Relaxed structures: CuBiW2O8

Hydrostatic pressure was applied to CuBiW2O8. The atoms and the lattice relaxed at each pressure.

CuBiW2O8 (P1), relaxed in PBEsol (VASP):
12
Lattice="5.0202 -0.0019 -0.0195 -0.2001 6.1472 0.0885 -2.3486 -2.1365 5.139" pbc="T T T"
Cu 2.386 3.101 0.055
O 4.216 4.203 1.313
O 1.811 -0.133 1.393
O 4.02 1.397 1.601
O 1.478 2.575 1.558
W -0.076 3.061 2.505
W 2.447 0.94 2.692
O 0.897 1.436 3.643
O -1.645 2.595 3.6
O 0.547 4.146 3.797
O 3.156 -0.22 3.856
Bi 2.418 4.004 5.201

CuBiW2O8 (P1), relaxed in LDA (SIESTA):
12
Lattice="4.9128 0.0074 -0.0892 -0.186 5.9733 0.0293 -2.3736 -2.1323 5.175" pbc="T T T"
Cu 2.359 3.059 0.02
O 4.004 4.04 1.129
O 1.77 -0.295 1.421
O 3.868 1.329 1.527
O 1.4 2.427 1.485
W -0.112 2.979 2.435
W 2.361 0.852 2.668
O 0.843 1.406 3.61
O -1.621 2.501 3.573
O 0.479 4.125 3.678
O -1.767 -0.213 3.965
Bi 2.307 3.851 5.108

CuBiW2O8 (P1), at 5 GPa, relaxed in PBEsol (VASP):
12
Lattice="4.9362 0.0087 -0.0881 -0.1854 5.9009 0.0251 -2.3831 -2.1118 5.1664" pbc="T T T"
O 4.034 4.033 1.157
O 1.771 -0.302 1.393
O 3.899 1.309 1.518
O 1.413 2.422 1.484
W -0.109 2.957 2.45
W 2.377 0.837 2.646
O 0.854 1.372 3.612
O -1.631 2.485 3.578
O 0.498 4.095 3.704
O -1.766 -0.24 3.939
Cu -0.055 0.844 5.134
Bi 2.318 3.796 5.1

CuBiW2O8 (P1), at 10 GPa, relaxed in PBEsol (VASP):
12
Lattice="4.8456 -0.1266 -0.2538 -0.3475 5.3451 -0.289 -2.4458 -2.1294 5.5069" pbc="T T T"
O 3.733 3.329 0.728
O 1.275 4.55 1.152
O 1.192 1.818 1.296
O 3.691 0.768 1.503
W -0.218 2.632 2.319
W 2.174 0.457 2.642
O -1.736 2.321 3.457
O 0.764 1.271 3.665
O 0.681 -1.461 3.81
O -1.778 -0.24 4.232
Bi 2.004 3.089 4.962
Cu -0.245 0.479 5.234
